Relaxed structures: Cu6GaBi

Biaxial strain was applied to Cu6GaBi in the (0001) plane. Positive strain is tensile. The atoms and the rest of the lattice relaxed, so that the only stress is the imposed one.

Cu6GaBi (P-6m2), -1% biaxial strain in the (0001) plane, relaxed in PBE (VASP):
{"group": "P-6m2", "cell": {"a": 5.617, "c": 4.258}, "sites": [["Bi", "1d", "1/3", "2/3", 0.5], ["Cu", "3j", 0.519, 0.038, 0], ["Cu", "3k", 0.3324, 0.1662, 0.5], ["Ga", "1a", 0, 0, 0]]}

Cu6GaBi (P-6m2), -0.5% biaxial strain in the (0001) plane, relaxed in PBE (VASP):
{"group": "P-6m2", "cell": {"a": 5.646, "c": 4.23}, "sites": [["Bi", "1d", "1/3", "2/3", 0.5], ["Cu", "3j", 0.5197, 0.0395, 0], ["Cu", "3k", 0.3316, 0.1658, 0.5], ["Ga", "1a", 0, 0, 0]]}

Cu6GaBi (P-6m2), +0.5% biaxial strain in the (0001) plane, relaxed in PBE (VASP):
{"group": "P-6m2", "cell": {"a": 5.703, "c": 4.182}, "sites": [["Bi", "1d", "1/3", "2/3", 0.5], ["Cu", "3j", 0.5212, 0.0424, 0], ["Cu", "3k", 0.33, 0.165, 0.5], ["Ga", "1a", 0, 0, 0]]}

Cu6GaBi (P-6m2), +1% biaxial strain in the (0001) plane, relaxed in PBE (VASP):
{"group": "P-6m2", "cell": {"a": 5.731, "c": 4.161}, "sites": [["Bi", "1d", "1/3", "2/3", 0.5], ["Cu", "3j", 0.5218, 0.0437, 0], ["Cu", "3k", 0.329, 0.1645, 0.5], ["Ga", "1a", 0, 0, 0]]}

Cu6GaBi (P-6m2), +1% biaxial strain in the (0001) plane, other dimensions held, relaxed in PBE (VASP):
{"group": "P-6m2", "cell": {"a": 5.731, "c": 4.204}, "sites": [["Bi", "1d", "1/3", "2/3", 0.5], ["Cu", "3j", 0.5216, 0.0433, 0], ["Cu", "3k", 0.3301, 0.165, 0.5], ["Ga", "1a", 0, 0, 0]]}
